Crystal record: VHfTaC3 (Imm2)

The starting structure is that of TaC (Fm-3m), with 1/3 of the Ta replaced by V and 1/3 of the Ta replaced by Hf in one ordered arrangement.

Method
Our DFT code relaxed the cell in r2SCAN, with our DFT code's soft PAW datasets, plane waves to 500 eV, Gaussian smearing of 0.1 eV. A copy was also relaxed with the hybrid HSE06 (our DFT code).

Computing times, on virtual CPUs of a shared AMD EPYC server
Method | k-points | One run
r2SCAN (our DFT code) | 12×12×12 | 1.9 min on 1 CPU
MS-B86bl (VASP) | 12×12×12 | not given
r2SCAN+SOC (our DFT code) | 12×12×12 | 2.5 min on 2 CPUs
HSE06 (our DFT code) | 10×10×10 | 50 s on 8 CPUs
HSEsol (our DFT code) | 10×10×10 | 53 s on 8 CPUs
PBEsol+DMFT (w2dynamics) | 12×12×12 | not given
One run is the wall time to compute the 6-atom cell from scratch, at fixed geometry with those k-points, plus any analysis of its bands, orbitals and charges, which differs between methods. DMFT's k-points and times are for primitive cells, which can have fewer atoms, and one run covers its bands and all the iterations of its loop.

The formation energy's elemental references include diamond-cubic C. The plasma energy is the unscreened one, from the bands' slopes on the Fermi surface, which was sampled on a fine grid of its own, and not on the k-mesh. It is not the plasmon's energy, which is shifted by transitions between bands. Among metals that have been measured, Drude fits to optical data mostly come within 10% of such values for simple and noble metals. They are up to about 40% lower for transition metals and their compounds, and lower still for strongly correlated ones. The mean over directions is a root mean square. Spin-orbit coupling can matter with Hf and Ta: in tests on metals with 5d elements, it lowered the plasma energy by 5% typically and 17% at most. The product ρλ of resistivity and mean free path follows from the Fermi surface alone, which was sampled on a fine grid of its own, and not on the k-mesh. It assumes one mean free path λ for all electrons, and gives neither ρ nor λ by itself. The smaller it is, the less resistivity a thin film's or wire's surfaces add. As a guide to real films it is rough: among metals that have been measured, fits to resistivity against thickness match it for some, and are larger for most, at times tenfold. The mean over directions is a harmonic one. Spin-orbit coupling can matter with Hf and Ta: in tests on W and Pt, it raised ρλ by 10 to 25%. HSE06 tends to make a metal's bands too wide and its moments too large, so a GGA is often nearer to measurement.

Structure
The crystal is orthorhombic (Imm2). Its primitive cell in extended XYZ format, in Å:
6
Lattice="-3.134 0 0 0 4.45 0 1.567 -2.225 -4.6822" pbc="T T T"
C -1.567 0 -1.636
C -1.567 0 -4.651
C 0 2.225 -3.077
V 0 0 -3.14
Hf -1.567 2.225 -4.675
Ta -1.567 2.225 -1.55

Properties
Property | r2SCAN | HSE06
Formation energy (eV/atom) | −0.762 | −0.706
Volume per atom (Å³) | 10.88 | 10.75
Drude plasma energy (mean over directions), in eV | 5.09 | n/a
Resistivity times mean free path, ρλ (mean over directions), in 10⁻¹⁶ Ω m² | 10.62 | n/a

It has no band gap in r2SCAN. It has none in HSE06 or HSEsol either. Dynamical mean-field theory (PBEsol+DMFT in w2dynamics; U = 4.9 eV and J = 0.64 eV on V d) describes the paramagnet at 600 K. Such results depend on U and J. The paramagnet is a Fermi liquid. It has a mass enhancement of 1.2 and no large unscreened d moment.

Stability
At 0 K, PBEsol in our DFT code finds an imaginary vibration in a supercell of 384 atoms, which may only come from too few k-points.